Tetragonal BaAg2SbAs from first principles

BaAg2SbAs was built from BaAg2Sb2 (I4/mmm) by making a 1 + 1 superlattice of Sb and As (001) planes (on the ordered crystal's own axes).

How was it computed?
r2SCAN: meta-GGA DFT (VASP), gave the structure
HSE06: hybrid DFT (VASP), at the r2SCAN geometry
PBEsol: plane-wave DFT (VASP), relaxed for itself
MACE-MPA-0: machine-learned potential, relaxed for itself

Computing times, on virtual CPUs of a shared Intel Xeon server
Method | k-points | One run
r2SCAN (VASP) | 8×8×8 | not given
r2SCAN (GPAW) | 8×8×8 | 3 min on 8 CPUs
PBEsol (VASP) | 8×8×8 | not given
SCAN (VASP) | 8×8×8 | not given
TM (VASP) | 8×8×8 | not given
HSE06 (VASP) | 8×8×8 | not given
HSE12s (VASP) | 8×8×8 | not given
MACE-MPA-0 | n/a | under 1 s on 1 CPU
One run is the wall time to compute the 5-atom cell from scratch, at fixed geometry with those k-points, plus any analysis of its bands, orbitals and charges, which differs between methods. HSE06 (VASP) takes its exact exchange from every second k-point along each axis.

A machine-learned potential finds that this structure, once disturbed, distorts and gains at least 6 meV per atom. HSE06 tends to make a metal's bands too wide and its moments too large, so a GGA is often nearer to measurement. The density of states is a broadened average over interpolated bands, and can be 20% or more from the value at the Fermi level itself.

Where are the atoms?
{"space_group": "I4mm (No. 107)", "abc_angstrom": [4.7, 4.7, 11.602], "angles": [90, 90, 90], "sites": [["Ag", "4b", 0, 0.5, 0.2546], ["As", "2a", 0, 0, 0.3785], ["Sb", "2a", 0, 0, 0.618], ["Ba", "2a", 0, 0, 0.9943]]}

What does the calculation predict?
Formation energy (eV/atom): r2SCAN gives −0.564, PBEsol gives −0.495, MACE-MPA-0 gives −0.498
Volume per atom (Å³): r2SCAN gives 25.63, PBEsol gives 24.50, MACE-MPA-0 gives 25.94
Density of states within 0.4 eV of E_F (states/eV per atom): r2SCAN gives 0.34, HSE06 gives 0.27, PBEsol gives 0.38

It has no band gap in r2SCAN. It has none in HSE06 or HSE12s either.

What is known of its stability?
At 0 K, MACE-MPA-0 finds a vibration that is very soft or unstable.